FePdSi2 (P21)

The starting structure is that of CoSi (P2_13), with Co replaced by equal parts of Fe and Pd in one ordered arrangement.

GPAW relaxed the cell in PBE, with GPAW's PBE PAW data sets, plane waves to 550 eV, Gaussian smearing of 0.02 eV. A copy was also relaxed with the machine-learned potential MACE-MPA-0.

Computing times, on virtual CPUs of a shared server
Method | k-points | One run
PBE (GPAW) | 6×6×6 | 82 s on 6 CPUs
r2SCAN (VASP) | 6×6×6 | not given
MACE-MPA-0 | n/a | under 1 s on 1 CPU
One run is the wall time to compute the 8-atom cell from scratch, at fixed geometry with those k-points, plus any analysis of its bands, orbitals and charges, which differs between methods.

The properties listed below are for a state with no moment on Fe.

{"space_group": "P21 (No. 4)", "abc_angstrom": [4.649, 4.654, 4.667], "angles": [90, 92.14, 90], "sites": [["Si", "2a", 0.1365, 0.3367, 0.3892], ["Si", "2a", 0.6679, 0.1516, 0.0741], ["Fe", "2a", 0.147, 0.1513, 0.8881], ["Pd", "2a", 0.6414, 0.3604, 0.5979]]}

Property | Method and value
Formation energy (eV/atom) | PBE gives −0.397, MACE-MPA-0 gives −0.424
Volume per atom (Å³) | PBE gives 12.61, MACE-MPA-0 gives 12.21
Bulk modulus (GPa) | MACE-MPA-0 gives 191

It has no band gap in PBE.

At 0 K, MACE-MPA-0 finds no imaginary vibration in a supercell of 64 atoms.